Ga3SeS2 (C2/m)

The starting structure is that of GaS (R-3m), with 1/3 of the S replaced by Se in one ordered arrangement.

Our DFT code relaxed the cell in PBE+D3(BJ), with our DFT code's soft PAW datasets, plane waves to 420 eV, Gaussian smearing of 0.02 eV. That geometry also served for the hybrid HSE06@PBE (GPAW). A copy was also relaxed with the machine-learned potential SevenNet-l3i5+D3(BJ) and r2SCAN+rVV10 (our DFT code).

Computing times, on virtual CPUs of a shared Intel Xeon (Granite Rapids) server
Method | k-points | One run
PBE+D3(BJ) (our DFT code) | 7×4×7 | 1.9 min on 2 CPUs
r2SCAN+rVV10 (our DFT code) | 7×4×7 | 1.7 min on 4 CPUs
HSE06@PBE (GPAW) | 4×2×4 | not given
SevenNet-l3i5+D3(BJ) | n/a | under 1 s on 1 CPU
One run is the wall time to compute the 12-atom cell from scratch, at fixed geometry with those k-points, plus any analysis of its bands, orbitals and charges, which differs between methods.

The formation energy's elemental references include the S8 molecule.

The crystal is monoclinic (C2/m). Its primitive cell in POSCAR format:
Ga3SeS2
1.0
0 3.6632 0
-2.093 0 7.7916
9.4984 -1.8316 0.0209
S Ga Se
4 6 2
Direct
0.2438 0.7049 0.4877
0.4187 0.2878 0.8374
0.5813 0.7122 0.1626
0.7562 0.2951 0.5123
0.4844 0.8437 0.9688
0.186 0.1609 0.372
0.1507 0.8475 0.3014
0.8493 0.1525 0.6986
0.814 0.8391 0.628
0.5156 0.1563 0.0312
0.9106 0.6852 0.8212
0.0894 0.3148 0.1788

Property | PBE+D3(BJ) | HSE06@PBE | SevenNet-l3i5+D3(BJ) | r2SCAN+rVV10
Band gap (eV) | 1.21 | 2.03 | n/a | 1.78
Formation energy (eV/atom) | −0.669 | n/a | −0.673 | −0.771
Volume per atom (Å³) | 22.61 | n/a | 22.58 | 22.64
Bulk modulus (GPa) | 33 | n/a | 38 | n/a
Harmonic-mean electron mass (m_e) | 0.164 | n/a | n/a | 0.197
Harmonic-mean hole mass (m_e) | 0.33 | n/a | n/a | 0.40

In PBE+D3(BJ) the gap is direct; the valence edge is mainly S p and Se p; the conduction edge is mainly Ga s and S s.

At 0 K, PBE+D3(BJ) finds no imaginary vibration at the zone centre.